Relaxed structures: Sc2PAs

One point defect at a time was put into Sc2PAs: As-on-P antisite; H interstitial; Li interstitial. The perfect cell has 32 atoms. Its lattice was held, and the atoms relaxed.

Sc2PAs (P4/mmm), relaxed in r2SCAN:
{"group": "P4/mmm", "cell": {"a": 3.818, "c": 5.397}, "sites": [["As", "1b", 0, 0, 0.5], ["P", "1c", 0.5, 0.5, 0], ["Sc", "1a", 0, 0, 0], ["Sc", "1d", 0.5, 0.5, 0.5]]}

A neutral As-on-P antisite in Sc2PAs (P4/mmm), 32-atom cell, relaxed in r2SCAN:
{"group": "I4/mmm", "cell": {"a": 10.798, "c": 10.795}, "sites": [["As", "2a", 0, 0, 0], ["As", "16n", 0, 0.2502, 0.2502], ["P", "2b", 0, 0, 0.5], ["P", "4c", 0, 0.5, 0], ["P", "8h", 0.2498, 0.2498, 0.5], ["Sc", "4d", 0, 0.5, 0.25], ["Sc", "4e", 0, 0, 0.2533], ["Sc", "8f", 0.25, 0.25, 0.25], ["Sc", "8i", 0, 0.2532, 0], ["Sc", "8j", 0, 0.25, 0.5]]}

A neutral As-on-P antisite in Sc2PAs (P4/mmm), 32-atom cell, relaxed in PBEsol:
{"group": "I4/mmm", "cell": {"a": 10.665, "c": 10.658}, "sites": [["As", "2a", 0, 0, 0], ["As", "16n", 0, 0.2501, 0.2501], ["P", "2b", 0, 0, 0.5], ["P", "4c", 0, 0.5, 0], ["P", "8h", 0.2498, 0.2498, 0.5], ["Sc", "4d", 0, 0.5, 0.25], ["Sc", "4e", 0, 0, 0.2535], ["Sc", "8f", 0.25, 0.25, 0.25], ["Sc", "8i", 0, 0.2535, 0], ["Sc", "8j", 0, 0.25, 0.5]]}

A neutral H interstitial in Sc2PAs (P4/mmm), 32-atom cell, relaxed in r2SCAN:
33
Lattice="7.6351 0 5.3973 0 7.6351 5.3973 -7.6351 0 5.3973" pbc="T T T"
As -0.066 0.039 2.69
As 3.756 0.021 2.685
P -1.967 1.845 5.308
Sc 3.764 0.022 5.384
Sc 7.573 0.022 5.384
P 1.861 1.936 5.374
Sc 0.007 3.873 5.355
P 1.848 5.749 5.374
H -1.967 3.046 6.16
Sc 5.668 1.962 8.006
As -0.054 0.021 8.082
As 3.767 0.039 8.087
Sc -5.782 1.935 8.072
Sc -1.967 1.906 8.141
Sc 1.849 1.935 8.072
As -3.869 3.838 8.065
As -0.064 3.838 8.065
As 3.753 3.85 8.067
Sc -1.967 5.759 8.079
Sc 1.841 5.756 8.074
Sc 5.668 5.751 8.075
P -1.967 1.934 10.767
P 1.841 1.936 10.772
Sc -3.869 3.851 10.768
Sc -0.064 3.851 10.768
Sc 3.695 3.873 10.752
P 1.854 5.749 10.771
P 5.669 5.738 10.772
P -1.967 5.771 10.776
Sc -3.935 7.63 10.79
Sc 0.002 7.63 10.79
As -0.051 3.85 13.464
Sc 1.861 5.756 13.471

A neutral H interstitial in Sc2PAs (P4/mmm), 32-atom cell, relaxed in PBEsol:
33
Lattice="7.5413 0 5.329 0 7.5413 5.329 -7.5413 0 5.329" pbc="T T T"
As -0.066 0.038 2.656
As 3.709 0.017 2.651
P -1.942 1.831 5.246
Sc 3.717 0.019 5.315
Sc 7.48 0.019 5.315
P 1.84 1.91 5.304
Sc -0.004 3.813 5.286
P 1.826 5.676 5.304
H -1.942 3.066 6.122
Sc 5.599 1.937 7.911
As -0.053 0.017 7.98
As 3.722 0.038 7.985
Sc -5.711 1.909 7.968
Sc -1.942 1.882 8.019
Sc 1.826 1.909 7.968
As -3.823 3.789 7.963
As -0.062 3.789 7.963
As 3.705 3.801 7.962
Sc -1.942 5.687 7.977
Sc 1.817 5.684 7.97
Sc 5.599 5.677 7.972
P -1.942 1.908 10.628
P 1.816 1.91 10.633
Sc -3.82 3.801 10.63
Sc -0.065 3.801 10.63
Sc 3.66 3.813 10.615
P -1.942 5.701 10.639
P 1.831 5.676 10.633
P 5.599 5.666 10.635
Sc -3.882 7.54 10.653
Sc -0.003 7.54 10.653
As -0.048 3.801 13.291
Sc 1.839 5.684 13.299

A neutral Li interstitial in Sc2PAs (P4/mmm), 32-atom cell, relaxed in r2SCAN:
{"group": "Fmm2", "cell": {"a": 15.27, "b": 15.27, "c": 10.795}, "sites": [["As", "8c", 0, 0.1239, 0.6262], ["As", "8c", 0, 0.126, 0.1281], ["As", "16e", 0.248, 0.1261, 0.1239], ["Li", "4a", 0, 0, 0.756], ["P", "8d", 0.1243, 0, 0.8742], ["P", "8d", 0.1261, 0, 0.3716], ["P", "16e", 0.1261, 0.2475, 0.3761], ["Sc", "8c", 0, 0.1234, 0.3761], ["Sc", "8c", 0, 0.1376, 0.8844], ["Sc", "8d", 0.1239, 0, 0.123], ["Sc", "8d", 0.1337, 0, 0.6133], ["Sc", "16e", 0.125, 0.2488, 0.6263], ["Sc", "16e", 0.2485, 0.1247, 0.8737]]}

A neutral Li interstitial in Sc2PAs (P4/mmm), 32-atom cell, relaxed in PBEsol:
{"group": "Fmm2", "cell": {"a": 15.083, "b": 15.083, "c": 10.658}, "sites": [["As", "8c", 0, 0.1241, 0.6261], ["As", "8c", 0, 0.1259, 0.1284], ["As", "16e", 0.248, 0.1263, 0.124], ["Li", "4a", 0, 0, 0.7561], ["P", "8d", 0.1244, 0, 0.8743], ["P", "8d", 0.126, 0, 0.3711], ["P", "16e", 0.1264, 0.2473, 0.376], ["Sc", "8c", 0, 0.1235, 0.3762], ["Sc", "8c", 0, 0.1375, 0.8842], ["Sc", "8d", 0.124, 0, 0.1229], ["Sc", "8d", 0.1335, 0, 0.6136], ["Sc", "16e", 0.1249, 0.2488, 0.6262], ["Sc", "16e", 0.2485, 0.1246, 0.8738]]}
